Relaxed structures from a DFT study of B on O's site in Y3Al5O12 (Ia-3d)

They can include metastable forms and reference structures, such as a clean host or a free molecule. Learned potentials proposed many of the starting structures, and made any amorphous part.

A periodic cell (Al20BO47Y12, charge -1), relaxed in HSE06:
80
Lattice="6.0052 6.0052 -6.0052 6.0052 6.0052 6.0052 6.0052 -6.0052 -6.0052" pbc="T T T"
Al 11.993 -0.013 -11.989
O 11.629 0.606 -10.225
Al 10.479 -0.024 -9.044
Al 9.023 2.984 -9.007
O 13.234 2.433 -8.662
O 9.348 1.19 -8.454
Al 12.02 3.043 -7.536
O 8.415 3.344 -7.209
O 7.782 -0.348 -6.624
O 11.284 1.86 -6.503
O 6.598 -4.23 -6.383
O 12.641 4.241 -6.386
Al 11.967 0.044 -6.073
Al 8.979 -1.496 -6.021
Y 9.013 1.5 -5.993
Al 8.991 4.502 -6.008
Y 15.008 4.508 -6.017
O 6.584 1.789 -5.637
O 10.194 -0.375 -5.436
O 7.8 5.647 -5.389
O 13.798 6.381 -5.407
O 8.396 -2.63 -4.805
O 9.556 3.389 -4.775
O 14.26 2.475 -4.745
Y 6.008 -2.997 -4.529
Al 5.975 2.988 -4.499
Y 11.849 3.133 -4.516
O 6.401 -0.59 -4.222
B 12.575 0.861 -4.233
O 11.622 5.485 -4.206
O 8.66 1.224 -3.623
O 15.344 4.757 -3.644
O 9.362 7.244 -3.594
O 4.748 2.388 -3.39
O 7.182 3.6 -3.365
O 13.213 8.411 -3.369
Y 10.667 0.108 -3.075
Al 9.012 -2.965 -3.006
Y 4.535 -0.018 -3.009
Al 7.552 0.005 -3.008
Al 8.964 3.016 -2.979
Al 14.954 2.957 -2.982
Y 7.493 6.022 -3.008
Al 10.48 6.033 -2.979
Y 13.49 6.004 -2.996
O 4.821 -2.388 -2.684
O 10.689 2.497 -2.567
O 13.202 3.651 -2.631
O 8.683 -1.193 -2.396
O 9.339 4.817 -2.404
O 2.752 1.174 -2.249
O 6.387 0.605 -1.804
O 5.605 5.393 -1.823
O 11.625 6.614 -1.775
Y 5.974 3.003 -1.512
Al 12.001 2.984 -1.523
Y 11.994 9.011 -1.495
O 8.357 2.64 -1.205
O 3.587 3.384 -1.22
O 9.591 8.648 -1.173
O 7.797 6.37 -0.733
O 4.239 -0.407 -0.578
O 10.215 0.361 -0.596
O 11.422 4.212 -0.363
Al 6.013 0.022 -0.009
Y 3.03 1.502 0.022
Al 9.004 1.506 -0.018
Y 8.943 4.505 0.029
Al 11.998 5.998 -0.003
Al 8.964 7.473 -0.008
O 6.61 4.17 0.302
O 5.386 1.797 0.354
O 11.369 10.213 0.402
O 10.191 6.348 0.601
O 9.604 2.636 1.195
Al 6.008 3.016 1.491
O 8.708 4.75 2.487
O 4.796 3.594 2.633
Al 7.588 5.944 3.199
O 6.385 5.291 4.324

A periodic cell (Al20BO47Y12, charge +5), relaxed in DD-RSH-CAM:
80
Lattice="6.0052 6.0052 -6.0052 6.0052 6.0052 6.0052 6.0052 -6.0052 -6.0052" pbc="T T T"
Al 11.881 -0.11 -11.875
O 11.635 0.667 -10.265
Al 10.478 0.088 -9.079
Al 14.954 2.993 -9.016
O 13.211 2.379 -8.671
O 9.353 1.265 -8.396
Al 12.013 2.973 -7.526
O 8.296 3.695 -7.219
O 6.698 -4.238 -6.598
O 7.813 -0.33 -6.573
O 12.576 4.249 -6.447
Al 11.94 -0.051 -6.27
O 11.479 1.774 -6.289
Y 14.94 4.519 -6.083
Al 9.004 -1.485 -6.023
Al 6.024 -0.013 -6.024
Y 9.003 1.498 -6.02
Al 9.04 4.563 -5.834
O 6.582 1.778 -5.642
O 13.759 6.405 -5.496
O 10.265 -0.336 -5.419
O 7.754 5.684 -5.389
O 8.404 -2.621 -4.811
O 14.343 2.655 -4.771
O 9.599 3.331 -4.731
Al 5.899 2.98 -4.55
Y 12.041 3.21 -4.577
Y 5.999 -2.972 -4.503
O 11.592 5.44 -4.294
O 6.342 -0.584 -4.233
O 15.384 4.916 -3.724
O 8.682 1.232 -3.566
O 9.378 7.223 -3.598
O 4.657 2.416 -3.404
O 7.07 3.611 -3.419
O 13.21 8.48 -3.35
Y 4.526 0.094 -3.173
Al 8.715 3.051 -3.077
Al 15.022 3.259 -3.098
Y 13.495 6.124 -3.117
Y 10.411 -0.136 -3.044
Al 7.472 0.026 -3.018
Al 10.488 5.984 -3.035
Y 7.496 6.063 -3.031
O 4.806 -2.504 -2.677
O 11.821 1.788 -2.728
O 13.271 3.857 -2.71
O 9.363 4.734 -2.492
O 8.595 -1.204 -2.435
O 6.305 0.66 -1.861
B 12.805 1.069 -1.901
O 5.583 5.417 -1.911
O 11.637 6.555 -1.827
Y 5.915 3.006 -1.523
Al 12.195 3.199 -1.544
Y 11.81 8.772 -1.507
O 8.436 2.653 -1.301
O 3.525 3.363 -1.27
O 9.528 8.62 -1.22
O 4.143 -0.343 -0.651
O 10.214 0.348 -0.637
O 7.728 6.361 -0.575
O 11.427 4.205 -0.401
Al 5.991 0.05 -0.085
Al 8.99 1.494 -0.097
Y 8.981 4.505 -0.033
Al 8.929 7.508 0.018
Y 3.099 1.533 0.101
O 6.539 4.281 0.345
O 11.359 10.171 0.283
O 5.396 1.838 0.352
O 10.19 6.381 0.547
O 9.614 2.592 1.115
Al 6.001 3.052 1.491
O 8.761 4.695 2.375
O 4.783 3.632 2.653
Al 9.104 2.915 2.834
Al 7.985 5.15 3.813
O 8.198 6.949 3.769
O 6.353 5.656 4.235

A periodic cell (Al20BO47Y12, charge +4, net moment 1 μB), relaxed in DD-RSH-CAM:
80
Lattice="6.0052 6.0052 -6.0052 6.0052 6.0052 6.0052 6.0052 -6.0052 -6.0052" pbc="T T T"
O 11.621 0.681 -10.293
Al 10.48 0.094 -9.092
O 13.209 2.385 -8.669
O 9.356 1.265 -8.409
Al 12.012 2.987 -7.519
O 8.341 3.677 -7.19
O 7.813 -0.294 -6.588
O 12.582 4.244 -6.423
Al 11.927 -0.033 -6.261
O 11.439 1.786 -6.308
Y 14.926 4.522 -6.077
Al 8.977 -1.48 -6.046
Al 6.02 -0.004 -6.011
Y 9.003 1.525 -6.003
Al 17.885 5.926 -5.916
Al 9.045 4.587 -5.815
O 6.577 1.795 -5.641
O 13.764 6.41 -5.482
O 10.244 -0.339 -5.435
O 7.761 5.718 -5.391
O 8.379 -2.624 -4.835
O 14.368 2.676 -4.755
O 9.591 3.36 -4.723
Y 6.011 -2.954 -4.53
Al 5.919 2.997 -4.533
Y 12.002 3.188 -4.526
O 11.604 5.467 -4.26
O 6.355 -0.552 -4.222
O 15.368 4.921 -3.704
O 8.707 1.237 -3.551
O 9.379 7.245 -3.611
O 4.673 2.428 -3.387
O 7.11 3.603 -3.413
O 13.21 8.495 -3.333
Y 4.526 0.102 -3.152
Y 10.444 -0.146 -3.07
Al 15.011 3.266 -3.083
Y 13.478 6.092 -3.062
Al 8.943 -3.007 -3.015
Al 7.488 0.043 -3.009
O 12.051 1.493 -3.033
Al 8.802 3.081 -3.03
Al 10.475 5.997 -3.016
Y 7.488 6.086 -3.04
O 4.819 -2.495 -2.69
O 13.254 3.797 -2.666
O 8.589 -1.213 -2.441
O 9.275 4.835 -2.444
O 2.278 0.839 -2.154
B 12.851 1 -1.992
O 5.589 5.436 -1.917
O 6.316 0.658 -1.846
O 11.617 6.577 -1.804
Al 11.945 3.181 -1.65
Y 5.95 3.012 -1.522
Y 11.792 8.797 -1.491
O 8.382 2.676 -1.269
O 3.538 3.371 -1.271
O 9.522 8.624 -1.213
O 10.195 0.345 -0.673
O 12.582 1.733 -0.731
O 4.192 -0.346 -0.591
O 7.707 6.391 -0.533
O 11.443 4.236 -0.346
Al 5.993 0.047 -0.057
Al 8.985 1.497 -0.109
Y 8.978 4.527 -0.029
Al 8.925 7.523 0.041
Y 3.109 1.54 0.075
O 11.357 10.19 0.309
O 5.403 1.848 0.352
O 6.528 4.297 0.359
O 10.182 6.399 0.574
O 9.625 2.585 1.099
Al 6 3.053 1.497
O 8.774 4.666 2.363
O 4.768 3.619 2.646
Al 9.125 2.893 2.81
Al 7.986 5.074 3.805
O 6.37 5.551 4.246

A periodic cell (Al20BO47Y12, charge +3), relaxed in DD-RSH-CAM:
80
Lattice="6.0052 6.0052 -6.0052 6.0052 6.0052 6.0052 6.0052 -6.0052 -6.0052" pbc="T T T"
O 11.627 0.595 -10.261
Al 10.511 -0.01 -9.061
Al 9.007 -2.95 -8.983
Al 9.034 2.864 -8.996
Al 14.967 2.975 -8.969
O 13.174 2.371 -8.624
O 9.408 1.18 -8.391
Al 11.976 3.049 -7.526
O 8.435 3.413 -7.272
O 7.795 -0.331 -6.579
O 6.599 -4.218 -6.379
O 12.57 4.257 -6.4
O 11.431 1.841 -6.329
Al 11.759 0.096 -6.229
Al 8.978 -1.483 -5.992
Al 6.041 0.033 -5.994
Y 8.927 1.549 -5.962
Al 9.023 4.534 -6.042
Y 14.983 4.499 -5.999
O 6.614 1.818 -5.633
O 7.79 5.648 -5.451
O 10.21 -0.315 -5.428
O 13.78 6.374 -5.407
O 8.405 -2.621 -4.778
O 9.58 3.408 -4.799
O 14.375 2.651 -4.722
Y 6.044 -3 -4.507
Al 5.986 3.015 -4.507
Y 11.959 3.207 -4.504
O 6.361 -0.586 -4.206
O 11.633 5.456 -4.211
O 8.644 1.202 -3.596
O 15.374 4.802 -3.601
O 9.344 7.211 -3.612
O 4.796 2.418 -3.352
O 7.215 3.597 -3.383
O 13.242 8.418 -3.34
Y 7.514 5.931 -3.235
Y 10.451 -0.052 -2.965
Y 4.519 0.038 -3.009
Al 7.494 0.001 -3
Al 8.995 2.976 -3.029
Y 13.511 6 -2.977
Al 10.508 6.052 -2.992
O 4.734 -2.374 -2.674
O 10.836 2.378 -2.682
O 13.216 3.634 -2.637
O 8.623 -1.215 -2.397
O 9.37 4.822 -2.405
O 2.665 1.249 -2.332
O 5.7 5.432 -1.85
O 6.355 0.637 -1.811
O 11.646 6.62 -1.783
Y 6.009 2.976 -1.532
Al 12.041 2.977 -1.522
Y 11.992 9.002 -1.471
O 8.411 2.652 -1.222
O 3.617 3.421 -1.196
O 9.493 8.569 -1.166
O 4.222 -0.322 -0.6
O 10.177 0.368 -0.605
O 11.474 4.207 -0.388
Y 9.299 4.436 -0.165
Al 6.01 0.041 -0.016
Al 11.952 0.015 -0.007
Y 3.025 1.542 0.007
Al 8.972 1.497 0.002
O 7.704 6.221 -0.001
Al 9.012 7.512 0.146
O 5.444 1.858 0.353
O 11.383 10.213 0.363
O 6.592 4.34 0.598
O 10.262 6.371 0.588
O 9.581 2.66 1.201
B 7.296 5.439 1.243
Al 5.974 2.963 1.587
O 8.401 5.017 2.122
O 4.762 3.563 2.699
Al 7.445 6.151 3.196
O 6.309 5.433 4.257

A periodic cell (Al20BO47Y12, charge +2, net moment 1 μB), relaxed in DD-RSH-CAM:
80
Lattice="6.0052 6.0052 -6.0052 6.0052 6.0052 6.0052 6.0052 -6.0052 -6.0052" pbc="T T T"
O 11.605 0.567 -10.288
Al 10.476 -0.026 -9.084
Al 9.034 2.961 -8.999
O 13.238 2.338 -8.62
O 9.355 1.167 -8.451
Al 12.025 2.963 -7.501
O 8.412 3.343 -7.21
O 7.8 -0.364 -6.588
O 6.582 -4.23 -6.387
O 11.328 1.791 -6.366
O 12.632 4.189 -6.363
Al 11.821 -0.029 -6.18
Al 8.988 -1.495 -5.974
Al 6.025 -0.037 -6.009
Y 8.935 1.515 -5.978
Al 9.002 4.503 -6.031
Y 14.995 4.538 -6.031
O 6.579 1.787 -5.646
O 7.786 5.643 -5.465
O 10.215 -0.34 -5.377
O 13.796 6.359 -5.414
O 8.407 -2.647 -4.788
O 9.541 3.407 -4.76
O 14.283 2.344 -4.732
Y 6.012 -3.016 -4.513
Al 5.985 3.006 -4.528
Y 11.799 3.199 -4.506
O 6.382 -0.609 -4.207
O 11.613 5.446 -4.196
O 8.633 1.211 -3.585
O 15.345 4.731 -3.65
O 9.36 7.205 -3.602
O 4.763 2.42 -3.399
O 7.196 3.591 -3.385
O 13.218 8.428 -3.391
Y 7.492 5.948 -3.23
Y 4.555 -0.052 -2.964
Al 7.506 -0.007 -3.003
Y 10.457 -0.026 -2.969
Al 8.963 2.997 -2.965
Al 10.484 6.021 -2.96
Y 13.494 6.001 -3
Al 3.002 2.99 -2.902
O 13.205 3.57 -2.662
O 4.829 -2.456 -2.639
O 10.769 2.403 -2.647
O 8.642 -1.22 -2.409
O 2.744 1.201 -2.257
O 9.299 4.856 -2.331
O 5.67 5.447 -1.876
O 6.38 0.593 -1.79
O 11.645 6.604 -1.783
Y 6.005 2.978 -1.521
Al 12.002 2.981 -1.511
Y 12.04 9.003 -1.526
O 8.378 2.653 -1.192
O 3.617 3.417 -1.186
O 9.61 8.652 -1.195
O 4.246 -0.401 -0.569
O 10.177 0.348 -0.636
O 11.425 4.19 -0.368
Al 11.984 0.015 -0.053
O 7.67 6.529 -0.074
Al 6.013 0.018 -0.005
Y 3.051 1.504 0.01
Al 8.988 1.499 -0.009
Al 9.192 7.498 -0.022
Y 8.991 4.459 0.082
O 5.423 1.802 0.348
O 11.419 10.222 0.32
O 6.519 4.279 0.351
O 10.258 6.304 0.567
O 9.6 2.624 1.196
B 7.419 7.099 1.293
Al 5.991 3.019 1.492
O 8.717 4.734 2.487
O 4.779 3.591 2.639
Al 2.99 2.986 2.986
Al 7.642 5.997 3.081
O 6.356 5.457 4.131

A periodic cell (Al20BO47Y12, charge +1), relaxed in DD-RSH-CAM:
80
Lattice="6.0052 6.0052 -6.0052 6.0052 6.0052 6.0052 6.0052 -6.0052 -6.0052" pbc="T T T"
O 11.665 0.608 -10.256
Al 10.511 0.019 -9.083
Al 9.014 2.994 -9.004
O 13.197 2.455 -8.621
O 9.404 1.21 -8.424
Al 12.021 3.209 -7.566
O 8.44 3.332 -7.194
O 7.891 -0.361 -6.512
Al 12.26 0.502 -6.519
O 6.611 -4.219 -6.368
O 11.383 2.018 -6.448
O 12.613 4.322 -6.364
Al 6.034 -0.012 -5.963
Y 9.013 1.504 -5.955
Al 9.018 4.496 -6.021
Y 14.994 4.524 -5.969
Al 5.994 5.995 -5.989
Al 9.067 -1.529 -5.91
O 6.604 1.783 -5.601
O 7.806 5.617 -5.42
O 13.788 6.408 -5.375
O 10.32 -0.466 -5.148
O 8.423 -2.687 -4.767
O 14.347 2.611 -4.814
O 9.596 3.376 -4.779
Y 6.016 -3.007 -4.511
Al 5.986 2.98 -4.463
Y 11.943 3.205 -4.502
O 6.361 -0.587 -4.196
O 11.646 5.44 -4.193
O 8.634 1.219 -3.576
O 15.368 4.792 -3.597
O 9.363 7.173 -3.569
O 4.752 2.409 -3.335
O 7.201 3.571 -3.329
O 13.215 8.371 -3.299
Y 7.57 5.898 -3.162
Y 4.442 0.016 -3.012
Al 7.481 0.023 -2.989
Al 9.008 2.968 -2.981
Al 14.961 2.979 -3.008
Al 10.517 5.996 -2.952
Y 13.532 6.023 -2.959
Al 8.987 8.976 -2.962
Y 10.439 -0.061 -2.858
O 4.783 -2.33 -2.685
O 10.861 2.333 -2.679
O 13.204 3.629 -2.643
O 2.499 1.166 -2.498
O 8.592 -1.209 -2.377
O 9.424 4.724 -2.424
O 5.687 5.506 -1.874
O 6.342 0.647 -1.793
O 11.665 6.563 -1.741
Y 5.974 3.007 -1.458
Al 12.025 2.977 -1.506
Y 12.003 9.004 -1.435
O 8.414 2.658 -1.178
O 3.593 3.365 -1.184
O 9.627 8.695 -1.164
O 7.987 6.436 -0.847
O 4.201 -0.356 -0.597
O 10.198 0.364 -0.547
O 11.43 4.199 -0.365
Al 6.005 0.058 -0.002
Y 2.97 1.485 -0.015
Al 8.994 1.512 0.028
Y 9.064 4.5 -0.004
Al 9.073 7.534 -0.003
O 5.384 1.778 0.383
O 11.408 10.208 0.431
O 6.499 4.167 0.538
O 10.221 6.366 0.622
B 5.953 5.476 1.135
O 9.608 2.643 1.216
Al 5.952 2.891 1.61
O 8.632 4.75 2.395
O 4.75 3.476 2.728
Al 7.377 5.846 2.955
O 6.352 5.377 4.31

A periodic cell (Al20BO47Y12, net moment 1 μB), relaxed in DD-RSH-CAM:
80
Lattice="6.0052 6.0052 -6.0052 6.0052 6.0052 6.0052 6.0052 -6.0052 -6.0052" pbc="T T T"
O 11.633 0.572 -10.239
Al 10.477 -0.048 -9.068
Al 9.035 2.978 -9.009
O 13.24 2.445 -8.672
O 9.351 1.168 -8.484
Al 12.032 3.045 -7.551
O 8.429 3.343 -7.209
O 7.801 -0.354 -6.603
O 11.284 1.879 -6.51
O 6.588 -4.231 -6.384
O 12.668 4.229 -6.387
Al 11.969 0.093 -6.113
Y 15.039 4.559 -6.057
Al 9.008 -1.481 -5.993
Y 8.997 1.503 -6.01
Al 9.006 4.498 -6.01
Al 6.005 5.997 -5.994
O 6.572 1.788 -5.638
O 10.227 -0.342 -5.414
O 7.815 5.647 -5.418
O 13.811 6.383 -5.426
O 8.434 -2.627 -4.796
O 9.55 3.373 -4.783
O 14.056 2.155 -4.678
Y 11.818 3.159 -4.557
Y 6.018 -3.004 -4.536
Al 5.968 2.989 -4.504
B 12.915 0.991 -4.322
O 6.404 -0.582 -4.226
O 11.642 5.47 -4.21
O 15.332 4.713 -3.665
O 8.673 1.216 -3.604
O 9.375 7.236 -3.564
O 4.728 2.407 -3.4
O 7.178 3.574 -3.363
O 13.222 8.421 -3.367
Y 10.633 0.082 -3.074
Al 9.01 -2.975 -3.004
Y 4.554 -0.029 -3.007
Al 7.55 0.006 -3.015
Al 8.976 3.002 -2.988
Y 7.502 5.995 -3.03
Al 10.497 6.019 -2.983
Y 13.5 5.992 -2.998
Al 2.959 2.94 -2.901
O 4.834 -2.401 -2.691
O 10.752 2.435 -2.625
O 13.215 3.604 -2.645
O 8.708 -1.181 -2.422
O 9.369 4.787 -2.445
O 2.797 1.171 -2.182
O 6.396 0.592 -1.806
O 5.598 5.404 -1.835
O 11.641 6.597 -1.785
Y 5.977 3.029 -1.503
Al 12.01 2.979 -1.525
Y 12.017 9.004 -1.494
O 8.391 2.65 -1.207
O 3.602 3.401 -1.192
O 9.546 8.659 -1.119
O 7.803 6.326 -0.78
O 10.212 0.369 -0.602
O 4.266 -0.421 -0.548
O 11.438 4.202 -0.378
Al 6.032 0.027 -0.015
Al 9.009 1.517 -0.015
Y 8.954 4.496 0.033
Al 12.003 5.992 -0.009
Al 8.947 7.42 -0.037
Y 3.064 1.502 0.052
O 6.584 4.219 0.347
O 5.421 1.804 0.353
O 11.394 10.215 0.381
O 10.191 6.334 0.572
O 9.601 2.64 1.194
Al 6.016 3.016 1.501
O 8.723 4.747 2.521
O 4.804 3.58 2.653
Al 7.644 5.951 3.244
O 6.373 5.326 4.288

A periodic cell (Al20BO47Y12, charge -1, net moment 2 μB), relaxed in DD-RSH-CAM:
80
Lattice="6.0052 6.0052 -6.0052 6.0052 6.0052 6.0052 6.0052 -6.0052 -6.0052" pbc="T T T"
O 11.637 0.612 -10.221
Al 10.484 0.015 -9.035
Al 9.012 3.004 -8.997
O 13.222 2.445 -8.676
O 9.34 1.216 -8.459
Al 12.008 3.049 -7.554
O 8.43 3.354 -7.192
O 7.751 -0.354 -6.632
O 11.286 1.858 -6.531
O 6.585 -4.226 -6.383
O 12.612 4.221 -6.382
Al 11.903 0.064 -6.133
Al 8.947 -1.506 -6.046
Y 8.997 1.498 -5.996
Al 9.008 4.497 -5.983
Y 15.006 4.505 -5.99
Al 5.993 5.99 -5.964
O 6.566 1.793 -5.64
O 10.142 -0.375 -5.509
O 7.812 5.645 -5.383
O 13.793 6.379 -5.416
O 8.397 -2.635 -4.815
O 14.478 2.667 -4.796
O 9.583 3.363 -4.777
Y 6 -2.996 -4.534
Al 5.987 2.991 -4.489
Y 11.937 3.035 -4.538
B 12.499 0.673 -4.253
O 6.381 -0.573 -4.228
O 11.637 5.449 -4.207
O 8.646 1.212 -3.591
O 15.357 4.804 -3.588
O 9.37 7.234 -3.591
O 4.79 2.399 -3.355
O 7.202 3.584 -3.36
O 13.2 8.441 -3.359
Al 9.002 -2.982 -3.007
Y 4.522 -0.01 -3.009
Al 7.517 0.002 -3.008
Y 10.551 0.031 -2.978
Al 8.996 3.008 -2.989
Y 7.508 6.021 -3.011
Al 10.491 6.017 -2.997
Y 13.493 6.004 -3.001
O 4.817 -2.382 -2.693
O 13.211 3.596 -2.65
O 10.754 2.452 -2.613
O 8.644 -1.205 -2.413
O 9.356 4.803 -2.427
O 2.75 1.184 -2.255
O 6.374 0.584 -1.793
O 5.616 5.412 -1.843
O 11.622 6.602 -1.79
Y 5.991 2.994 -1.506
Al 12.005 2.991 -1.519
Y 11.992 9.012 -1.486
O 8.399 2.644 -1.205
O 3.58 3.376 -1.219
O 9.59 8.659 -1.208
O 7.812 6.389 -0.741
O 4.231 -0.395 -0.556
O 10.211 0.368 -0.57
O 11.421 4.208 -0.372
Al 6.007 0.007 0.003
Y 3.034 1.503 0.017
Al 8.998 1.511 -0.001
Y 8.931 4.526 0.031
Al 11.984 6.003 -0.013
Al 8.97 7.505 -0.008
O 6.596 4.188 0.304
O 5.407 1.802 0.364
O 11.378 10.21 0.42
O 10.181 6.355 0.589
O 9.576 2.652 1.202
Al 6 3.036 1.496
O 8.693 4.767 2.522
O 4.785 3.606 2.637
Al 8.995 8.992 3.01
Al 7.577 5.957 3.24
O 6.383 5.302 4.369

A periodic cell (Al20BO47Y12, charge -2, net moment 1 μB), relaxed in DD-RSH-CAM:
80
Lattice="6.0052 6.0052 -6.0052 6.0052 6.0052 6.0052 6.0052 -6.0052 -6.0052" pbc="T T T"
O 11.656 0.604 -10.22
Al 10.506 0.007 -9.026
Al 9.03 2.995 -9.001
O 13.237 2.44 -8.678
O 9.355 1.209 -8.472
Al 12.027 3.041 -7.548
O 8.447 3.336 -7.198
O 7.767 -0.35 -6.636
O 11.291 1.846 -6.553
O 6.607 -4.226 -6.382
O 12.629 4.218 -6.383
Al 8.95 -1.517 -6.061
Al 11.941 0.03 -6.075
Y 9.046 1.485 -5.985
Al 9.013 4.49 -5.998
Y 15.025 4.508 -6.02
Al 6.013 5.986 -5.979
Al 12.027 6.001 -6.003
O 6.572 1.792 -5.648
O 10.156 -0.409 -5.531
O 7.826 5.64 -5.388
O 13.813 6.38 -5.426
O 8.402 -2.643 -4.828
O 14.515 2.682 -4.798
O 9.583 3.37 -4.782
Y 6.017 -2.997 -4.534
Al 5.998 2.985 -4.497
Y 11.935 3.016 -4.509
O 6.403 -0.569 -4.228
B 12.43 0.725 -4.232
O 11.646 5.484 -4.207
O 8.658 1.217 -3.612
O 15.377 4.805 -3.587
O 9.374 7.234 -3.597
O 4.807 2.39 -3.363
O 7.211 3.578 -3.37
O 13.217 8.433 -3.367
Al 9.02 -2.981 -3.01
Y 4.53 -0.02 -3.011
Al 7.552 -0.001 -3.012
Y 10.639 0.067 -3.029
Al 9.002 3.015 -2.987
Y 7.518 6.022 -3
Al 10.498 6.025 -2.996
Y 13.506 5.997 -3.005
O 4.838 -2.39 -2.695
O 10.715 2.524 -2.561
O 13.23 3.616 -2.638
O 8.653 -1.219 -2.415
O 9.353 4.82 -2.429
O 2.763 1.173 -2.287
O 6.392 0.575 -1.8
O 5.636 5.403 -1.83
O 11.632 6.6 -1.789
Y 6.013 2.975 -1.514
Al 12.019 2.988 -1.522
Y 12.006 9.02 -1.497
O 8.394 2.635 -1.211
O 3.582 3.359 -1.229
O 9.6 8.643 -1.208
O 7.841 6.384 -0.756
O 4.243 -0.406 -0.567
O 10.239 0.371 -0.561
O 11.454 4.21 -0.359
Y 3.041 1.49 0.004
Al 9.02 1.51 -0.014
Y 8.927 4.52 0.03
Al 12 6.002 -0.014
Al 8.975 7.499 0.004
O 6.627 4.13 0.269
O 5.408 1.788 0.352
O 11.399 10.209 0.415
O 10.193 6.347 0.591
O 9.597 2.647 1.193
Al 6.014 3.022 1.485
O 8.719 4.752 2.51
O 4.797 3.571 2.626
Al 9.004 8.986 3
Al 7.56 5.968 3.148
O 6.425 5.298 4.357

A periodic cell (Al20BO47Y12, charge -3), relaxed in DD-RSH-CAM:
80
Lattice="6.0052 6.0052 -6.0052 6.0052 6.0052 6.0052 6.0052 -6.0052 -6.0052" pbc="T T T"
O 11.654 0.612 -10.222
Al 9.024 -2.972 -8.968
Al 10.514 0.045 -9.006
Al 9.02 2.994 -8.983
Al 14.995 2.989 -8.956
O 13.207 2.431 -8.689
O 9.348 1.234 -8.455
Al 12.012 3.032 -7.55
O 8.416 3.331 -7.184
O 7.753 -0.344 -6.618
O 11.243 1.834 -6.587
O 6.597 -4.214 -6.378
O 12.623 4.208 -6.395
Al 11.951 0.033 -6.11
Y 15.042 4.497 -6.061
Al 8.936 -1.511 -6.035
Y 9.035 1.491 -5.996
Al 9.016 4.484 -6.002
Al 6.005 6 -6.005
Al 12.03 5.99 -5.999
O 6.538 1.789 -5.638
O 10.148 -0.406 -5.502
O 7.82 5.638 -5.419
O 13.811 6.383 -5.436
O 8.385 -2.649 -4.817
O 9.593 3.355 -4.799
O 14.602 2.856 -4.726
Y 6.011 -2.998 -4.528
Al 5.979 2.992 -4.494
Y 12.015 3.003 -4.513
B 12.658 0.759 -4.388
O 6.396 -0.564 -4.228
O 11.663 5.505 -4.201
O 8.669 1.212 -3.628
O 9.363 7.218 -3.605
O 15.383 4.856 -3.515
O 7.22 3.571 -3.386
O 4.821 2.408 -3.328
O 13.202 8.417 -3.35
Y 10.72 0.054 -3.135
Y 4.527 -0.012 -3.012
Al 7.565 -0.006 -3.018
Al 9.034 3.001 -3.006
Y 7.523 5.973 -3.029
Al 10.497 6.023 -2.994
Y 13.508 5.997 -2.996
O 4.835 -2.387 -2.695
O 10.759 2.469 -2.602
O 13.229 3.641 -2.592
O 9.393 4.774 -2.484
O 8.656 -1.227 -2.426
O 2.781 1.184 -2.248
O 6.405 0.571 -1.802
O 5.618 5.382 -1.833
O 11.616 6.604 -1.775
Y 6.042 2.961 -1.511
Al 12.005 2.997 -1.515
Y 11.964 9.006 -1.488
O 8.418 2.634 -1.226
O 3.588 3.373 -1.196
O 9.479 8.6 -1.155
O 7.844 6.285 -0.899
O 4.25 -0.418 -0.56
O 10.246 0.383 -0.555
O 11.421 4.216 -0.356
Y 3.046 1.491 0.007
Al 9.023 1.51 -0.016
Al 11.95 6.018 0
Y 8.889 4.54 0.074
Al 8.656 7.434 0.238
O 6.62 4.078 0.276
O 5.397 1.77 0.351
O 11.407 10.218 0.401
O 10.126 6.352 0.645
O 9.582 2.64 1.206
Al 6.001 2.992 1.497
O 4.779 3.528 2.642
O 8.734 4.728 2.562
Al 7.583 5.99 3.108
O 6.41 5.324 4.32

A periodic cell (Al20BO47Y12, charge -1), relaxed in DD-RSH-CAM:
80
Lattice="6.0052 6.0052 -6.0052 6.0052 6.0052 6.0052 6.0052 -6.0052 -6.0052" pbc="T T T"
Al 11.994 -0.015 -11.982
O 11.635 0.596 -10.222
Al 10.481 -0.011 -9.041
Al 9.022 2.991 -9.004
O 13.233 2.45 -8.664
O 9.345 1.198 -8.466
Al 12.016 3.043 -7.538
O 8.431 3.345 -7.199
O 7.779 -0.344 -6.62
O 11.296 1.857 -6.511
O 6.581 -4.227 -6.381
O 12.621 4.235 -6.381
Al 11.94 0.029 -6.094
Al 8.967 -1.502 -6.035
Y 9.018 1.502 -5.994
Al 8.995 4.503 -6
Y 15.007 4.502 -6.004
O 6.564 1.792 -5.643
O 10.178 -0.382 -5.474
O 7.807 5.651 -5.395
O 13.795 6.378 -5.42
O 8.404 -2.632 -4.814
O 14.346 2.541 -4.772
O 9.557 3.386 -4.777
Y 6.01 -2.996 -4.53
Al 5.98 2.987 -4.498
Y 11.86 3.117 -4.51
O 6.397 -0.571 -4.22
B 12.509 0.791 -4.226
O 11.626 5.485 -4.198
O 8.663 1.221 -3.608
O 15.347 4.778 -3.621
O 9.362 7.242 -3.582
O 4.763 2.398 -3.381
O 7.187 3.581 -3.362
O 13.208 8.428 -3.363
Y 10.636 0.083 -3.053
Al 9.012 -2.964 -3.011
Y 4.533 -0.017 -3.01
Al 7.547 0.007 -3.009
Al 8.973 3.017 -2.976
Al 14.967 2.965 -2.99
Y 7.497 6.03 -3.003
Al 10.482 6.032 -2.981
Y 13.493 6.006 -2.992
O 4.826 -2.397 -2.689
O 10.696 2.517 -2.564
O 13.203 3.627 -2.639
O 8.682 -1.189 -2.416
O 9.332 4.826 -2.416
O 2.745 1.169 -2.273
O 6.384 0.59 -1.803
O 5.611 5.409 -1.829
O 11.624 6.602 -1.78
Y 5.983 2.987 -1.515
Al 12.002 2.99 -1.518
Y 11.994 9.014 -1.494
O 8.376 2.64 -1.203
O 3.57 3.375 -1.224
O 9.592 8.656 -1.187
O 7.8 6.381 -0.703
O 4.235 -0.401 -0.563
O 10.211 0.359 -0.575
O 11.442 4.213 -0.358
Al 6.012 0.016 -0.005
Y 3.033 1.501 0.015
Al 9.001 1.504 -0.014
Y 8.935 4.508 0.027
Al 11.998 6 -0.006
Al 8.984 7.487 -0.015
O 6.602 4.151 0.287
O 5.396 1.791 0.355
O 11.383 10.21 0.41
O 10.186 6.343 0.589
O 9.585 2.644 1.192
Al 6.008 3.013 1.489
O 8.708 4.755 2.513
O 4.796 3.585 2.627
Al 7.579 5.939 3.21
O 6.381 5.305 4.336
